Crystal record: Tm2Os3Co10 (P4/mbm)

The starting structure is that of Tm2Os3Ga10 (P4/mbm), with Ga replaced by Co.

VASP relaxed the atoms and the lattice in PBE, with PBE PAW potentials (Co, Tm_3, Os), a 520 eV cutoff, Gaussian smearing of 0.1 eV and 3×3×4 k-points along the computed cell's own vectors. The spins are collinear and spin–orbit coupling is left out, so no moment has an orbital part. An atom's moment is the part within a sphere round it, so the atoms' moments needn't add up to the cell's. In a test, such moments on V to Ni lay typically 0.2 to 0.4 μB from measured ordered moments.

Computing times, on virtual CPUs of a shared Intel Xeon server
Method | k-points | Work | Runs | Total CPU time
PBE (VASP) | 3×3×4 | 1 cell of 30 atoms, relaxed | 2 | 2.8 h
A total includes any relaxation, mostly from another method's geometry, and further runs for band edges, spin states, other properties or references, whose cells and meshes can differ.

The 4f electrons of Tm are frozen in the core, as in Tm³⁺, so no computed moment includes theirs. By Hund's rules the free ion has 7 μB, from spin and orbit together, and a crystal's field can lower that. The PBE formation energy is against the pure elements, each relaxed by the same method, and has no fitted corrections. In a test on known compounds, such values lay typically 0.05 eV per atom from measured enthalpies, and over 0.18 in one case of ten.

The crystal is tetragonal (P4/mbm). Its 30-atom cell in JSON:
{"lattice_angstrom": [[8.1113, 0.0, 0.0], [0.0, 8.1113, 0.0], [0.0, 0.0, 6.3897]], "species": ["Co", "Co", "Co", "Co", "Co", "Co", "Co", "Co", "Co", "Co", "Co", "Co", "Co", "Co", "Co", "Co", "Co", "Co", "Co", "Co", "Tm", "Tm", "Tm", "Tm", "Os", "Os", "Os", "Os", "Os", "Os"], "fractional": [[0.5, 0.0, 0.3145], [0.5, 0.0, 0.6855], [0.2933, 0.5552, 0.6947], [0.0, 0.5, 0.3145], [0.0, 0.5, 0.6855], [0.0552, 0.7933, 0.6947], [0.2067, 0.0552, 0.3053], [0.0552, 0.7933, 0.3053], [0.7067, 0.4448, 0.6947], [0.2067, 0.0552, 0.6947], [0.9448, 0.2067, 0.6947], [0.7067, 0.4448, 0.3053], [0.5552, 0.7067, 0.3053], [0.9448, 0.2067, 0.3053], [0.5552, 0.7067, 0.6947], [0.7933, 0.9448, 0.3053], [0.4448, 0.2933, 0.6947], [0.7933, 0.9448, 0.6947], [0.4448, 0.2933, 0.3053], [0.2933, 0.5552, 0.3053], [0.1844, 0.3156, 0.0], [0.6844, 0.1844, 0.0], [0.8156, 0.6844, 0.0], [0.3156, 0.8156, 0.0], [0.186, 0.314, 0.5], [0.314, 0.814, 0.5], [0.814, 0.686, 0.5], [0.0, 0.0, 0.0], [0.686, 0.186, 0.5], [0.5, 0.5, 0.0]]}

Spin moments in μB, without the 4f electrons of Tm, in the same order of atoms:
PBE: 1.06 1.06 0.52 1.06 1.06 0.52 0.52 0.52 0.52 0.52 0.52 0.52 0.52 0.52 0.52 0.52 0.52 0.52 0.52 0.52 −0.05 −0.05 −0.05 −0.05 0.06 0.06 0.06 −0.04 0.06 −0.04

Net spin moment of the 30-atom cell, without the 4f electrons of Tm: PBE gives 12.56 μB
Formation energy: PBE gives 0.154 eV/atom
Volume: PBE gives 14.01 Å³ per atom

In PBE the state given has parallel spins, and no gap or one of under 0.1 eV. Its spins started with sizes of 2.5 μB on Co. The crystal was relaxed from a start with parallel spins. No other order was tried, so the true one is left open. The relaxation kept the symmetry of the atoms and their starting spins. Any distortions of under 0.02 Å were then averaged out.

As the formation energy is positive, the crystal is unstable against its elements in this method.